Crystal record: Sr2CrO2Cl2 (I4/mmm)

This crystal was modelled from Sr2CoO2Cl2 (I4/mmm) by replacing Co by Cr.

r2SCAN: meta-GGA DFT (our DFT code), gave the structure
HSE06: hybrid DFT (our DFT code), relaxed for itself
PBEsol: plane-wave DFT (our DFT code), relaxed for itself
PBEsol+SOC: plane-wave DFT (VASP), at the r2SCAN geometry

Computing times, on virtual CPUs of a shared AMD EPYC server
Method | k-points | One run
r2SCAN (our DFT code) | 9×9×9 | 2 min on 1 CPU
PBEsol (our DFT code) | 9×9×9 | 69 s on 1 CPU
PBEsol+SOC (VASP) | 9×9×9 | not given
r2SCAN-L (VASP) | 9×9×9 | not given
r2SCAN+rVV10 (our DFT code) | 9×9×9 | 62 s on 1 CPU
HSE06 (our DFT code) | 9×9×9 | 70 s on 16 CPUs
HSE06 (VASP) | 8×8×8 | not given
PBEsol+DMFT (w2dynamics) | 10×10×10 | not given
One run is the wall time to compute the 7-atom cell from scratch, at fixed geometry with those k-points, plus any analysis of its bands, orbitals and charges, which differs between methods. HSE06 (VASP) takes its exact exchange from every second k-point along each axis. DMFT's k-points and times are for primitive cells, which can have fewer atoms, and one run covers its bands and all the iterations of its loop.

Bulk Sr2CrO2Cl2 was computed with parallel spins. At its relaxed geometry under PBEsol, the lower of two antiparallel starts ends about 205 meV per magnetic atom lower, so the moment, gap and stability given are not the ground state's.

The crystal is tetragonal (I4/mmm). Its primitive cell in POSCAR format:
Sr2CrO2Cl2
1.0
0 -4.0371 0
-4.0371 0 0
2.0185 -2.0185 -7.8266
O Cl Cr Sr
2 2 1 2
Direct
0.5 0 0
0 0.5 0
0.1842 0.8158 0.6316
0.8158 0.1842 0.3684
0 0 0
0.3921 0.6079 0.2158
0.6079 0.3921 0.7842

Property | r2SCAN | HSE06 | PBEsol | PBEsol+SOC
Band gap (eV) | 1.37 | 3.48 | 0.30 | 0.28
Formation energy (eV/atom) | −2.666 | −2.542 | −2.340 | n/a
Spin moment per atom (μB) | 0.57 | 0.57 | 0.57 | 0.57
Volume per atom (Å³) | 18.22 | 18.37 | 17.62 | n/a
Bulk modulus (GPa) | n/a | n/a | 67 | n/a
Harmonic-mean hole mass (m_e) | n/a | 1.75 | 1.96 | n/a
Shear modulus (GPa) | n/a | n/a | 40 | n/a
Debye temperature from elasticity (K) | n/a | n/a | 383 | n/a

In r2SCAN the valence edge is mainly Cr d and O p; the conduction edge is mainly Cr d. Dynamical mean-field theory (PBEsol+DMFT in w2dynamics; U = 5.7 eV and J = 0.7 eV on Cr d; a static U of 4 eV on Cl p and 8 eV on O p) describes the paramagnet at 600 K. Such results depend on U and J, and a gap is typically 0.6 eV off. The paramagnet is an insulator, whose states are 77% Cr d just below the gap and 82% just above. It has a gap of about 2.8 eV and unscreened d moments of up to 3.8 μB.

At 0 K, r2SCAN finds no imaginary vibration at the zone centre.